Relaxed structures: Y2MnNi4P3

In Y2MnNi4P3, every P atom was replaced by As or Sb. Each began in the structure of Y2MnNi4P3, and the atoms and the lattice relaxed within its symmetry.

Y2MnNi4As3 (P-4m2), spin-polarized, relaxed in r2SCAN (VASP):
{"group": "P-4m2", "cell": {"a": 3.959, "c": 10.0}, "sites": [["As", "1b", 0.5, 0.5, 0], ["As", "2g", 0, 0.5, 0.6325], ["Mn", "1a", 0, 0, 0], ["Ni", "1c", 0.5, 0.5, 0.5], ["Ni", "1d", 0, 0, 0.5], ["Ni", "2g", 0, 0.5, 0.8621], ["Y", "2g", 0, 0.5, 0.2591]]}

Y2MnNi4Sb3 (P-4m2), spin-polarized, relaxed in r2SCAN (VASP):
{"group": "P-4m2", "cell": {"a": 4.18, "c": 10.421}, "sites": [["Mn", "1a", 0, 0, 0], ["Ni", "1c", 0.5, 0.5, 0.5], ["Ni", "1d", 0, 0, 0.5], ["Ni", "2g", 0, 0.5, 0.867], ["Sb", "1b", 0.5, 0.5, 0], ["Sb", "2g", 0, 0.5, 0.6331], ["Y", "2g", 0, 0.5, 0.2534]]}

Y2MnNi4As3 (P-4m2), held on the lattice of Y2MnNi4P3, spin-polarized, relaxed in PBEsol (our DFT code):
{"group": "P-4m2", "cell": {"a": 3.828, "c": 9.483}, "sites": [["As", "1b", 0.5, 0.5, 0], ["As", "2g", 0, 0.5, 0.6345], ["Mn", "1a", 0, 0, 0], ["Ni", "1c", 0.5, 0.5, 0.5], ["Ni", "1d", 0, 0, 0.5], ["Ni", "2g", 0, 0.5, 0.8678], ["Y", "2g", 0, 0.5, 0.2529]]}

Y2MnNi4As3 (P-4m2), held on the lattice of Y2MnNi4P3, spin-polarized, relaxed in r2SCAN (VASP):
{"group": "P-4m2", "cell": {"a": 3.856, "c": 9.657}, "sites": [["As", "1b", 0.5, 0.5, 0], ["As", "2g", 0, 0.5, 0.6335], ["Mn", "1a", 0, 0, 0], ["Ni", "1c", 0.5, 0.5, 0.5], ["Ni", "1d", 0, 0, 0.5], ["Ni", "2g", 0, 0.5, 0.8642], ["Y", "2g", 0, 0.5, 0.2558]]}
